Relaxed structures: La2Ir4GaSi3

In La2Ir4GaSi3, one La atom in 6 was replaced by Ca or Gd. All runs used one cell of 30 atoms, in which the atoms and the lattice relaxed.

La2Ir4GaSi3 (C222), relaxed in PBEsol:
{"group": "C222", "cell": {"a": 5.901, "b": 5.902, "c": 10.053}, "sites": [["Ga", "2c", 0, 0.5, 0.5], ["Ir", "2a", 0, 0, 0], ["Ir", "2b", 0, 0.5, 0], ["Ir", "4k", 0.25, 0.25, 0.635], ["La", "4k", 0.25, 0.25, 0.254], ["Si", "2d", 0, 0, 0.5], ["Si", "4k", 0.25, 0.25, 0.8741]]}

La2Ir4GaSi3 (C222), relaxed in r2SCAN:
{"group": "C222", "cell": {"a": 5.944, "b": 5.947, "c": 10.096}, "sites": [["Ga", "2c", 0, 0.5, 0.5], ["Ir", "2a", 0, 0, 0], ["Ir", "2b", 0, 0.5, 0], ["Ir", "4k", 0.25, 0.25, 0.6347], ["La", "4k", 0.25, 0.25, 0.2542], ["Si", "2d", 0, 0, 0.5], ["Si", "4k", 0.25, 0.25, 0.875]]}

La2Ir4GaSi3 (C222), relaxed in HSE06:
{"group": "C222", "cell": {"a": 5.926, "b": 5.932, "c": 10.051}, "sites": [["Ga", "2c", 0, 0.5, 0.5], ["Ir", "2a", 0, 0, 0], ["Ir", "2b", 0, 0.5, 0], ["Ir", "4k", 0.25, 0.25, 0.6349], ["La", "4k", 0.25, 0.25, 0.254], ["Si", "2d", 0, 0, 0.5], ["Si", "4k", 0.25, 0.25, 0.8749]]}

Ca substituting for La in La2Ir4GaSi3 (C222), 1 in 6, relaxed in PBEsol:
30
Lattice="4.1304 -4.1829 0 4.1322 8.3677 0 0 0 10.0611" pbc="T T T"
Ir 2.07 -2.085 0.016
Ir 0.004 0.008 0.02
Ir 6.192 2.087 0.016
Ir 4.128 4.177 0.02
Si 2.07 0.008 1.275
Si 6.192 -0.007 1.275
Si 6.197 4.184 1.261
Ca 4.132 6.276 2.473
La 4.113 -2.078 2.561
La 4.149 2.079 2.561
Ir 1.997 0 3.677
Ir 2.135 4.185 3.677
Ir 6.197 4.184 3.671
Si 4.131 0.001 4.991
Ga 2.066 2.092 5.03
Ga 6.268 2.094 4.993
Ga 6.126 6.274 4.993
Si 4.16 4.206 5.051
Si 8.234 4.163 5.051
Ir 4.086 -2.069 6.355
Ir 4.176 2.07 6.355
Ir 4.132 6.276 6.469
La 2.048 0.012 7.502
La 2.084 4.172 7.502
La 6.197 4.184 7.529
Si 4.125 -2.09 8.786
Si 4.137 2.091 8.786
Si 4.132 6.276 8.849
Ir 4.131 0.001 10.05
Ir 2.066 2.092 10.057

Ca substituting for La in La2Ir4GaSi3 (C222), 1 in 6, relaxed in r2SCAN:
30
Lattice="4.1559 -4.2153 0 4.1567 8.4314 0 0 0 10.1055" pbc="T T T"
Ir 2.082 -2.102 0.018
Ir 0.003 0.007 0.026
Ir 6.23 2.103 0.018
Ir 4.154 4.209 0.026
Si 2.081 0.007 1.272
Si 2.076 4.209 1.272
Si 6.235 4.216 1.259
Ca 4.157 6.324 2.48
La 4.137 -2.092 2.576
La 4.175 2.093 2.576
Ir 2.006 -0.003 3.696
Ir 2.151 4.219 3.696
Ir 6.235 4.216 3.691
Si 4.156 0 5.017
Ga 6.314 2.111 5.013
Ga 6.155 6.321 5.013
Ga 2.078 2.108 5.05
Si 4.186 4.246 5.068
Si 8.283 4.186 5.068
Ir 4.109 -2.088 6.377
Ir 4.203 2.089 6.377
Ir 4.157 6.324 6.5
La 2.061 0.013 7.532
La 2.095 4.203 7.532
La 6.235 4.216 7.558
Si 4.15 -2.107 8.836
Si 4.163 2.107 8.836
Si 4.157 6.324 8.9
Ir 4.156 0 10.096
Ir 2.078 2.108 10.1

Ca substituting for La in La2Ir4GaSi3 (C222), 1 in 6, relaxed in HSE06:
30
Lattice="4.1233 -4.2182 0 4.1268 8.4399 0 0 0 10.0821" pbc="T T T"
Ir 2.069 -2.1 0.017
Ir 0.006 0.01 0.031
Ir 6.18 2.103 0.017
Ir 4.12 4.211 0.031
Si 6.188 4.221 1.244
Si 2.071 0.015 1.268
Si 6.178 -0.013 1.268
Ca 4.126 6.33 2.458
La 4.103 -2.072 2.568
La 4.146 2.074 2.568
Ir 1.958 0.003 3.688
Ir 2.168 4.218 3.688
Ir 6.188 4.221 3.682
Si 4.124 0.001 4.996
Ga 2.063 2.11 5.04
Ga 6.281 2.112 4.994
Ga 6.095 6.33 4.994
Si 4.172 4.239 5.081
Si 8.204 4.203 5.081
Ir 4.065 -2.073 6.36
Ir 4.184 2.076 6.36
Ir 4.126 6.33 6.503
La 2.034 0.019 7.51
La 2.091 4.202 7.51
La 6.188 4.221 7.551
Si 4.118 -2.105 8.808
Si 4.131 2.107 8.808
Si 4.126 6.33 8.887
Ir 4.124 0.001 10.067
Ir 2.063 2.11 10.073

Gd substituting for La in La2Ir4GaSi3 (C222), 1 in 6, spin-polarized, relaxed in PBEsol:
30
Lattice="4.1546 -4.1665 0 4.1547 8.3331 0 0 0 10.0391" pbc="T T T"
Ir 2.075 -2.081 0.017
Ir 0.002 0 0.018
Ir 4.155 0 0
Ir 2.077 2.083 0.003
Ir 6.234 2.081 0.017
Ir 4.153 4.167 0.018
Si 2.075 -0.003 1.277
Si 2.08 4.169 1.277
Si 6.232 4.167 1.268
Gd 4.155 6.25 2.519
La 4.147 -2.083 2.557
La 4.163 2.083 2.557
Ir 6.232 4.167 3.641
Ir 2.036 -0.018 3.664
Ir 2.119 4.184 3.664
Si 4.155 0 4.997
Ga 2.077 2.083 5.011
Ga 6.273 2.099 5
Si 8.289 4.139 5.014
Si 4.175 4.194 5.014
Ga 6.19 6.234 5
Ir 4.131 -2.083 6.351
Ir 4.178 2.083 6.351
Ir 4.155 6.25 6.419
La 2.071 0.004 7.485
La 2.084 4.162 7.485
La 6.232 4.167 7.505
Si 4.152 -2.083 8.768
Si 4.157 2.083 8.768
Si 4.155 6.25 8.804

Gd substituting for La in La2Ir4GaSi3 (C222), 1 in 6, spin-polarized, relaxed in r2SCAN:
30
Lattice="4.1844 -4.1972 0 4.1823 8.3923 0 0 0 10.0808" pbc="T T T"
Ir 0.001 -0.001 0.02
Ir 4.184 -0.001 0.001
Ir 2.092 2.098 0.003
Ir 6.278 2.096 0.019
Ir 4.182 4.197 0.02
Ir 6.271 6.295 0.019
Si 2.088 -0.005 1.276
Si 2.095 4.2 1.276
Si 6.275 4.195 1.267
Gd 4.183 6.294 2.528
La 4.176 -2.098 2.571
La 4.192 2.097 2.571
Ir 2.049 -0.02 3.682
Ir 2.134 4.216 3.682
Ir 6.275 4.195 3.656
Si 4.184 -0.001 5.02
Ga 2.092 2.098 5.032
Ga 6.325 2.115 5.018
Si 4.204 4.232 5.029
Si 8.346 4.159 5.029
Ga 6.225 6.276 5.018
Ir 4.157 -2.103 6.37
Ir 4.211 2.101 6.37
Ir 4.183 6.294 6.448
La 2.086 0.005 7.513
La 2.097 4.19 7.513
La 6.275 4.195 7.535
Si 4.181 -2.098 8.814
Si 4.186 2.097 8.814
Si 4.183 6.294 8.852

Gd substituting for La in La2Ir4GaSi3 (C222), 1 in 6, spin-polarized, relaxed in HSE06:
30
Lattice="4.1617 -4.1991 0 4.1576 8.3941 0 0 0 10.0447" pbc="T T T"
Ir 2.082 -2.095 0.017
Ir 0.004 0.004 0.023
Ir 2.079 2.098 0.001
Ir 6.239 2.092 0.017
Ir 4.155 4.192 0.023
Si 2.082 0.002 1.273
Si 6.238 -0.004 1.273
Si 6.239 4.196 1.251
Gd 4.158 6.295 2.505
La 4.148 -2.089 2.562
La 4.172 2.087 2.562
Ir 6.239 4.196 3.636
Ir 2.016 -0.017 3.672
Ir 2.143 4.213 3.672
Si 4.16 -0.001 4.995
Ga 2.079 2.098 5.019
Ga 6.305 2.117 4.993
Si 4.191 4.228 5.03
Si 8.288 4.164 5.03
Ga 6.174 6.274 4.993
Ir 4.12 -2.092 6.343
Ir 4.201 2.089 6.343
Ir 4.158 6.295 6.445
La 2.067 0.009 7.484
La 2.092 4.188 7.484
La 6.239 4.196 7.514
Si 4.16 -2.096 8.774
Si 4.161 2.093 8.774
Si 4.158 6.295 8.831
Ir 4.16 -0.001 10.041
